Crystal record: SnCdHgSe3 (P3m1)

This crystal was modelled from MgCdHgSe3 (P3m1; itself made from CdSe by substitution) by replacing Mg by Sn.

How was it computed?
r2SCAN: meta-GGA DFT (our DFT code), gave the structure
HSE06: hybrid DFT (VASP), at the r2SCAN geometry
PBEsol: plane-wave DFT (our DFT code), relaxed for itself

Computing times, on virtual CPUs of a shared Intel Xeon (Granite Rapids) server
Method | k-points | One run
r2SCAN (our DFT code) | 6×6×2 | 68 s on 1 CPU
r2SCAN (VASP) | 6×6×2 | not given
PBEsol (our DFT code) | 6×6×2 | 27 s on 1 CPU
r2SCAN+SOC (our DFT code) | 6×6×2 | 2.7 min on 2 CPUs
HSE06 (VASP) | 4×4×1 | not given
One run is the wall time to compute the 6-atom cell from scratch, at fixed geometry with those k-points, plus any analysis of its bands, orbitals and charges, which differs between methods.

A machine-learned potential finds that this structure, once disturbed, distorts and gains at least 54 meV per atom. Spin-orbit coupling is left out of the properties listed below, though the crystal holds Hg.

Where are the atoms?
The crystal is trigonal (P3m1). Its primitive cell in fractional coordinates:
a, b, c = 4.347, 4.347, 11.713 Å; α, β, γ = 90°, 90°, 120°
Sn 0 0 0.0036
Se 0.6667 0.3333 0.8879
Se 0.3333 0.6667 0.5816
Se 0 0 0.2774
Cd 0.3333 0.6667 0.3492
Hg 0.6667 0.3333 0.6503

Cd has 4 Se at 2.65 to 2.72 Å; Sn has 4 Se at 2.85 to 3.21 Å; Hg has 4 Se at 2.64 to 2.78 Å.

What does the calculation predict?
Property | Method and value
Band gap (eV) | r2SCAN gives 0.55, HSE06 gives 0.96, PBEsol gives 0.27
Formation energy (eV/atom) | r2SCAN gives −0.368, PBEsol gives −0.281
Volume per atom (Å³) | r2SCAN gives 31.94, PBEsol gives 31.07
Harmonic-mean electron mass (m_e) | r2SCAN gives 0.161
Harmonic-mean hole mass (m_e) | r2SCAN gives 0.57
Highest TO phonon at Γ (cm⁻¹) | PBEsol gives 179

In r2SCAN the gap is indirect; the valence edge is mainly Se p; the conduction edge is mainly Hg s and Se p.

What is known of its stability?
At 0 K, r2SCAN finds a vibration that is very soft or unstable.